Relaxed structures: Cd3ZnS4

Biaxial strain was applied to Cd3ZnS4 in the (0001) plane. Positive strain is tensile. Indices refer to the conventional cell of the ordered crystal (P3m1). The atoms and the rest of the lattice relaxed, so that the only stress is the imposed one.

Cd3ZnS4 (P3m1), relaxed in LDA (GPAW):
{"group": "P3m1", "cell": {"a": 3.97, "c": 13.119}, "sites": [["Cd", "1a", 0, 0, 0.7521], ["Cd", "1c", "2/3", "1/3", 0.0109], ["Cd", "1c", "2/3", "1/3", 0.4936], ["S", "1a", 0, 0, 0.4243], ["S", "1a", 0, 0, 0.9407], ["S", "1c", "2/3", "1/3", 0.2005], ["S", "1c", "2/3", "1/3", 0.6823], ["Zn", "1a", 0, 0, 0.2497]]}

Cd3ZnS4 (P3m1), -2.4% biaxial strain in the (0001) plane, relaxed in LDA (GPAW):
{"group": "P3m1", "cell": {"a": 3.874, "c": 13.387}, "sites": [["Cd", "1a", 0, 0, 0.7549], ["Cd", "1c", "2/3", "1/3", 0.0141], ["Cd", "1c", "2/3", "1/3", 0.4961], ["S", "1a", 0, 0, 0.4212], ["S", "1a", 0, 0, 0.9385], ["S", "1c", "2/3", "1/3", 0.1987], ["S", "1c", "2/3", "1/3", 0.6796], ["Zn", "1a", 0, 0, 0.2509]]}

Cd3ZnS4 (P3m1), -1.2% biaxial strain in the (0001) plane, relaxed in LDA (GPAW):
{"group": "P3m1", "cell": {"a": 3.922, "c": 13.251}, "sites": [["Cd", "1a", 0, 0, 0.7535], ["Cd", "1c", "2/3", "1/3", 0.0125], ["Cd", "1c", "2/3", "1/3", 0.4948], ["S", "1a", 0, 0, 0.4227], ["S", "1a", 0, 0, 0.9396], ["S", "1c", "2/3", "1/3", 0.1996], ["S", "1c", "2/3", "1/3", 0.681], ["Zn", "1a", 0, 0, 0.2503]]}

Cd3ZnS4 (P3m1), +1.2% biaxial strain in the (0001) plane, relaxed in LDA (GPAW):
{"group": "P3m1", "cell": {"a": 4.017, "c": 12.986}, "sites": [["Cd", "1a", 0, 0, 0.7506], ["Cd", "1c", "2/3", "1/3", 0.0093], ["Cd", "1c", "2/3", "1/3", 0.4923], ["S", "1a", 0, 0, 0.4258], ["S", "1a", 0, 0, 0.9419], ["S", "1c", "2/3", "1/3", 0.2013], ["S", "1c", "2/3", "1/3", 0.6836], ["Zn", "1a", 0, 0, 0.2492]]}

Cd3ZnS4 (P3m1), +2.4% biaxial strain in the (0001) plane, relaxed in LDA (GPAW):
{"group": "P3m1", "cell": {"a": 4.065, "c": 12.853}, "sites": [["Cd", "1a", 0, 0, 0.7492], ["Cd", "1c", "2/3", "1/3", 0.0077], ["Cd", "1c", "2/3", "1/3", 0.4911], ["S", "1a", 0, 0, 0.4274], ["S", "1a", 0, 0, 0.943], ["S", "1c", "2/3", "1/3", 0.2022], ["S", "1c", "2/3", "1/3", 0.6849], ["Zn", "1a", 0, 0, 0.2487]]}

Cd3ZnS4 (P3m1), +2.4% biaxial strain in the (0001) plane, other dimensions held, relaxed in LDA (GPAW):
{"group": "P3m1", "cell": {"a": 4.065, "c": 13.119}, "sites": [["Cd", "1a", 0, 0, 0.7503], ["Cd", "1c", "2/3", "1/3", 0.0088], ["Cd", "1c", "2/3", "1/3", 0.4922], ["S", "1a", 0, 0, 0.4263], ["S", "1a", 0, 0, 0.9418], ["S", "1c", "2/3", "1/3", 0.2009], ["S", "1c", "2/3", "1/3", 0.6837], ["Zn", "1a", 0, 0, 0.2499]]}
